Relaxed structures: Ge3Sb2Se6

In Ge3Sb2Se6, one Sb atom in 6 (site 1 of 2) was replaced by Si, Cd or Sn. All runs used one cell of 33 atoms, in which the atoms and the lattice relaxed.

Ge3Sb2Se6 (Cm), relaxed in r2SCAN+rVV10:
{"group": "Cm", "cell": {"a": 6.787, "b": 3.919, "c": 20.727, "beta": 96.31}, "sites": [["Ge", "2a", 0.1445, 0.5, 0.9338], ["Ge", "2a", 0.2327, 0.5, 0.1985], ["Ge", "2a", 0.4578, 0, 0.3727], ["Sb", "2a", 0.186, 0, 0.5587], ["Sb", "2a", 0.4158, 0.5, 0.7464], ["Se", "2a", 0.0506, 0.5, 0.6515], ["Se", "2a", 0.103, 0, 0.3091], ["Se", "2a", 0.2754, 0, 0.8248], ["Se", "2a", 0.3261, 0.5, 0.4792], ["Se", "2a", 0.3784, 0, 0.1361], ["Se", "2a", 0.4988, 0.5, 0.9961]]}

Ge3Sb2Se6 (Cm), relaxed in rVV10:
{"group": "Cm", "cell": {"a": 6.969, "b": 4.022, "c": 20.889, "beta": 96.41}, "sites": [["Ge", "2a", 0.0432, 0.5, 0.6293], ["Ge", "2a", 0.2686, 0, 0.8058], ["Ge", "2a", 0.3539, 0, 0.0621], ["Sb", "2a", 0.0839, 0, 0.2519], ["Sb", "2a", 0.3137, 0.5, 0.4409], ["Se", "2a", 0.123, 0.5, 0.8686], ["Se", "2a", 0.1735, 0, 0.5204], ["Se", "2a", 0.2245, 0.5, 0.1737], ["Se", "2a", 0.398, 0.5, 0.6933], ["Se", "2a", 0.4492, 0, 0.3477], ["Se", "2a", 0.4996, 0.5, 0.9994]]}

Si substituting for Sb (site 1 of 2) in Ge3Sb2Se6 (Cm), 1 in 6, relaxed in r2SCAN+rVV10:
33
Lattice="5.8456 -3.3749 -0.0029 5.8474 3.3781 -0.0015 -1.956 1.1293 20.4914" pbc="T T T"
Se 1.942 -1.121 2.773
Se 5.839 -1.12 2.772
Se 3.891 2.256 2.773
Ge 3.891 -2.247 4.067
Ge 1.943 1.129 4.069
Ge 5.841 1.131 4.07
Se -0.008 0.005 6.344
Se 3.889 0.005 6.342
Se 7.788 0.006 6.341
Ge 5.839 -1.107 7.674
Ge 3.902 2.25 7.675
Ge 7.778 2.251 7.674
Se 3.891 -2.246 9.836
Se 1.943 1.129 9.837
Se 5.841 1.13 9.821
Sb -0.004 0.017 11.505
Sb 3.881 -0.004 11.503
Sb 7.803 -0.003 11.503
Se 5.843 -1.094 13.36
Se 3.919 2.24 13.363
Se 7.769 2.241 13.36
Sb 3.896 -2.249 15.241
Sb 1.948 1.127 15.243
Si 5.845 1.128 15.421
Se 4.013 0.069 16.802
Se 7.678 0.07 16.8
Se 5.846 3.244 16.802
Ge 1.95 -1.122 19.108
Ge 5.844 -1.127 19.106
Ge 3.893 2.255 19.108
Se 3.896 -2.249 20.405
Se 1.948 1.127 20.406
Se 5.845 1.128 20.394

Si substituting for Sb (site 1 of 2) in Ge3Sb2Se6 (Cm), 1 in 6, relaxed in rVV10:
33
Lattice="6.0009 -3.4646 -0.0019 6.0013 3.4654 -0.001 -2.0053 1.1578 20.6821" pbc="T T T"
Se 1.996 -1.152 2.705
Se 5.997 -1.152 2.704
Se 3.997 2.313 2.705
Ge 3.997 -2.308 4.017
Ge 1.997 1.157 4.018
Ge 5.997 1.158 4.019
Se -0.004 0.004 6.352
Se 3.995 0.002 6.351
Se 7.998 0.003 6.35
Ge 5.997 -1.14 7.703
Ge 4.007 2.306 7.703
Ge 7.987 2.307 7.703
Se 3.997 -2.308 9.94
Se 1.997 1.157 9.941
Se 5.998 1.157 9.926
Sb -0.003 0.015 11.622
Sb 3.986 -0.005 11.621
Sb 8.01 -0.005 11.619
Se 5.999 -1.138 13.495
Se 4.012 2.304 13.496
Se 7.986 2.305 13.495
Sb 3.999 -2.309 15.436
Sb 1.999 1.156 15.437
Si 5.999 1.156 15.598
Se 4.112 0.066 17.006
Se 7.887 0.067 17.005
Se 6 3.336 17.006
Ge 1.999 -1.154 19.362
Ge 6 -1.154 19.361
Ge 3.999 2.311 19.362
Se -2.001 1.155 20.673
Se 1.999 1.156 20.672
Se 6 1.156 20.673

Cd substituting for Sb (site 1 of 2) in Ge3Sb2Se6 (Cm), 1 in 6, relaxed in r2SCAN+rVV10:
33
Lattice="5.8708 -3.3895 -0.0008 5.8716 3.3909 -0.0004 -1.9589 1.1309 20.4927" pbc="T T T"
Se 1.954 -1.128 2.775
Se 5.868 -1.128 2.774
Se 3.914 2.261 2.774
Ge 1.955 1.132 4.062
Ge 5.871 1.131 4.061
Ge 9.783 1.132 4.062
Se -0.003 0.001 6.336
Se 3.912 0.002 6.336
Se 7.825 0.003 6.334
Ge 1.963 -1.124 7.66
Ge 5.869 -1.137 7.659
Ge 3.904 2.267 7.66
Se 3.912 -2.258 9.826
Se 1.955 1.131 9.827
Se 5.87 1.132 9.847
Sb 3.915 0.003 11.49
Sb 7.824 0.003 11.491
Sb 5.87 3.388 11.49
Se 5.87 -1.076 13.342
Se 3.959 2.235 13.343
Se 7.782 2.235 13.342
Cd 5.871 1.131 15.21
Sb 3.914 -2.259 15.342
Sb 1.957 1.13 15.343
Se 3.927 0.008 16.836
Se 7.816 0.008 16.834
Se 5.872 3.376 16.836
Ge 5.872 -1.102 19.137
Ge 3.939 2.247 19.138
Ge 7.805 2.247 19.137
Se 3.915 -2.26 20.405
Se 1.957 1.13 20.406
Se 5.872 1.13 20.463

Cd substituting for Sb (site 1 of 2) in Ge3Sb2Se6 (Cm), 1 in 6, relaxed in rVV10:
33
Lattice="6.0227 -3.4772 -0.0005 6.0231 3.4779 -0.0003 -2.0089 1.1598 20.6805" pbc="T T T"
Se 8.032 -0.001 0.025
Se 2.005 -1.158 2.711
Se 6.02 -1.157 2.711
Se 4.014 2.319 2.711
Ge 2.005 1.162 4.017
Ge 6.022 1.16 4.017
Ge 10.035 1.16 4.016
Se -0.002 0 6.349
Se 4.014 0.002 6.349
Se 8.028 0.002 6.347
Ge 2.011 -1.155 7.692
Ge 6.021 -1.164 7.692
Ge 4.008 2.323 7.692
Se 4.014 -2.317 9.932
Se 2.006 1.16 9.932
Se 6.022 1.16 9.948
Sb -0.001 0.001 11.608
Sb 4.014 0 11.608
Sb 8.031 0 11.609
Se 6.023 -1.104 13.485
Se 4.062 2.292 13.487
Se 7.983 2.291 13.485
Cd 6.024 1.159 15.406
Sb 4.016 -2.318 15.514
Sb 2.008 1.159 15.514
Se 4.027 0.006 17.027
Se 8.021 0.006 17.026
Se 6.023 3.465 17.027
Ge 6.023 -1.141 19.375
Ge 4.032 2.309 19.375
Ge 8.015 2.31 19.375
Se -2.007 1.159 20.668
Se 2.008 1.159 20.668

Sn substituting for Sb (site 1 of 2) in Ge3Sb2Se6 (Cm), 1 in 6, relaxed in r2SCAN+rVV10:
33
Lattice="5.887 -3.3988 -0.0022 5.888 3.4006 -0.0011 -1.9679 1.1362 20.4902" pbc="T T T"
Se 1.959 -1.13 2.788
Se 5.883 -1.13 2.787
Se 3.921 2.27 2.788
Ge 3.921 -2.264 4.07
Ge 1.959 1.136 4.072
Ge 5.884 1.136 4.072
Se -0.005 0.003 6.326
Se 3.92 0.004 6.325
Se 7.844 0.004 6.323
Ge 5.883 -1.121 7.644
Ge 3.928 2.266 7.646
Ge 7.838 2.266 7.644
Se 3.92 -2.264 9.793
Se 1.959 1.136 9.794
Se 5.883 1.137 9.763
Sb 3.924 0.004 11.441
Sb 7.844 0.005 11.438
Sb 5.884 3.4 11.441
Se 5.884 -1.158 13.284
Se 1.983 -1.117 13.285
Se 3.9 2.282 13.282
Sn 5.886 1.135 15.181
Sb 3.922 -2.264 15.364
Sb 1.96 1.135 15.365
Se -0.001 0.026 16.916
Se 3.902 -0.011 16.915
Se 7.869 -0.01 16.915
Ge 5.886 -1.113 19.165
Ge 3.939 2.259 19.166
Ge 7.833 2.259 19.165
Se 3.924 -2.266 20.43
Se 1.962 1.134 20.431
Se 5.887 1.135 20.476

Sn substituting for Sb (site 1 of 2) in Ge3Sb2Se6 (Cm), 1 in 6, relaxed in rVV10:
33
Lattice="6.0417 -3.4882 -0.0017 6.0422 3.489 -0.0008 -2.0182 1.1652 20.7068" pbc="T T T"
Se 0.004 -0.003 0.022
Se 4.032 -0.002 0.021
Se 8.06 -0.002 0.051
Se 2.01 -1.16 2.73
Se 6.038 -1.16 2.729
Se 4.023 2.329 2.73
Ge 4.023 -2.323 4.031
Ge 2.01 1.166 4.032
Ge 6.038 1.165 4.032
Se -0.005 0.002 6.348
Se 4.024 0.003 6.347
Se 8.051 0.003 6.346
Ge 6.038 -1.154 7.686
Ge 4.029 2.325 7.687
Ge 8.046 2.326 7.686
Se 4.024 -2.323 9.913
Se 2.01 1.165 9.914
Se 6.039 1.165 9.891
Sb 4.028 0.003 11.575
Sb 8.051 0.004 11.574
Sb 6.04 3.488 11.575
Se 6.04 -1.191 13.435
Se 2.037 -1.147 13.436
Se 3.999 2.343 13.439
Sn 6.041 1.164 15.374
Sb 4.028 -2.325 15.561
Sb 2.014 1.163 15.562
Se 0 0.036 17.127
Se 3.997 -0.017 17.126
Se 8.087 -0.017 17.123
Ge 6.042 -1.149 19.44
Ge 4.04 2.319 19.441
Ge 8.044 2.319 19.44
